Monoclinic TlVSi2O6 from first principles

The starting structure is that of NaMnGe2O6 (C2/c), with Mn replaced by V, Ge replaced by Si, and Na replaced by Tl.

VASP relaxed the atoms and the lattice in PBE+U, with PBE PAW potentials (O, Si, V_pv, Tl_d), a 520 eV cutoff, Gaussian smearing of 0.05 eV, U = 3.25 eV on V d and 4×4×4 k-points along the computed cell's own vectors. r2SCAN was run once at that geometry, with no U, from the same starting spins. The spins are collinear and spin–orbit coupling is left out, so no moment has an orbital part. An atom's moment is the part within a sphere round it, so the atoms' moments needn't add up to the cell's. In a test, such moments on V to Ni lay typically 0.2 to 0.4 μB from measured ordered moments. In a test, a search of spin orders like the one below ended with antiparallel spins for three in four known antiferromagnets, and with parallel ones for seven in eight ferromagnets.

Computing times, on virtual CPUs of a shared server
Method | k-points | Work | Runs | Total CPU time
PBE+U (VASP) | 4×4×4 | 1 cell of 20 atoms, relaxed | 5 | 1.7 h
r2SCAN (VASP) | 4×4×4 | 1 cell of 20 atoms, fixed geometry | 1 | 47 min
A total includes any relaxation, mostly from another method's geometry, and further runs for band edges, spin states, other properties or references, whose cells and meshes can differ.

The PBE+U formation energy is against the pure elements, each relaxed by the same method but with no U on V. It includes the fitted corrections of Wang et al. (2021) that the Materials Project uses: −0.687 eV for each O and −1.700 eV for each V. In a test on known compounds, such values lay typically 0.05 eV per atom from measured enthalpies, and over 0.18 in one case of ten. It doesn't show whether the crystal is stable against other compounds.

The crystal is monoclinic, C2/c (No. 15), with a = 10.015 Å, b = 9.335 Å, c = 5.475 Å, β = 103.5°. These and the sites are of the conventional cell, and the computed one has 20 atoms.

Element | Site | Position | Spin moment in PBE+U (μB) | Spin moment in r2SCAN (μB)
O | 8f | 0.1151, 0.4423, 0.1208 | −0.02 | −0.02
O | 8f | 0.1621, 0.0068, 0.0400 | 0.00 | 0.00
O | 8f | 0.3522, 0.2564, 0.2451 | 0.00 | 0.01
Si | 8f | 0.2842, 0.4140, 0.1924 | 0.00 | 0.00
V | 4e | 0, 0.5989, 1/4 | 1.90 | 1.87
Tl | 4e | 0, 0.1980, 1/4 | 0.00 | 0.00

Property | Method and value
Net spin moment of the 20-atom cell | PBE+U gives 4.00 μB, r2SCAN gives 4.00 μB
Formation energy | PBE+U gives −2.658 eV/atom
Volume | PBE+U gives 12.44 Å³ per atom

In PBE+U the state given has parallel spins, and a gap at the computed k-points. Its spins started with sizes of 3 μB on V. The crystal was first relaxed from a start with parallel spins, and one other pattern of signs was then tried at that geometry. The first state is the one given. The other had antiparallel spins that cancel, and lay 3 meV per atom of V above it. So small a difference leaves the true order open. The relaxation kept the symmetry of the atoms and their starting spins. Any distortions of under 0.02 Å were then averaged out.